KAgZn3SO3 (Cm)

KAgZn3SO3 was built from KLiZn3O4 (Cm) by replacing Li by Ag, then replacing 25% of the O by S in an ordered pattern.

HSE06: hybrid DFT (our DFT code), gave the structure
G0W0@PBE: many-body GW (VASP), at the HSE06 geometry
r2SCAN: meta-GGA DFT (our DFT code), relaxed for itself

Computing times, on virtual CPUs of a shared AMD EPYC server
Method | k-points | One run
HSE06 (our DFT code) | 5×5×5 | 2.3 min on 2 CPUs
r2SCAN (our DFT code) | 8×8×8 | 3.5 min on 1 CPU
G0W0@PBE (VASP) | 3×3×3 | not given
evGW0@r2SCAN (VASP) | 3×3×3 | not given
One run is the wall time to compute the 9-atom cell from scratch, at fixed geometry with those k-points, plus any analysis of its bands, orbitals and charges, which differs between methods. Semilocal runs correct the energies, forces and stresses of HSE06 (our DFT code) for a coarse k-mesh, and a single run's time leaves them out.

The G0W0@PBE gap is rough, as its basis and k-mesh aren't fully converged. The formation energy's elemental references include the S8 molecule. The HSE06 k-mesh is coarse, which can put its gap about 0.05 eV off.

data_KAgZn3SO3
_symmetry_space_group_name_H-M 'Cm'
_symmetry_Int_Tables_number 8
_cell_length_a 11.682
_cell_length_b 3.507
_cell_length_c 9.161
_cell_angle_alpha 90
_cell_angle_beta 126.92
_cell_angle_gamma 90
loop_
_atom_site_label
_atom_site_fract_x
_atom_site_fract_y
_atom_site_fract_z
Ag1 0.3884 0 0.5584
S1 0.6216 0 0.871
O1 0.1708 0 0.5588
O2 0.7467 0 0.3416
O3 0.4246 0 0.2307
K1 0.0357 0 0.0844
Zn1 0.8497 0 0.2389
Zn2 0.1427 0 0.7368
Zn3 0.6314 0 0.4353

Method | Band gap (eV) | Formation energy (eV/atom) | Volume per atom (Å³) | Harmonic-mean electron mass (m_e)
HSE06 | 1.92 | −1.063 | 16.67 | n/a
G0W0@PBE | 1.60 | n/a | n/a | n/a
r2SCAN | 1.04 | −1.157 | 16.16 | 0.273

In HSE06 the gap is direct. The self-consistent evGW0@r2SCAN in the program VASP gives a band gap of 2.11 eV. SOGGA typically makes a semiconductor's gap 1.2 eV too narrow. SOGGA in the program VASP disagrees on the band gap, giving 0.54 eV.

At 0 K, HSE06 finds no imaginary vibration at the zone centre.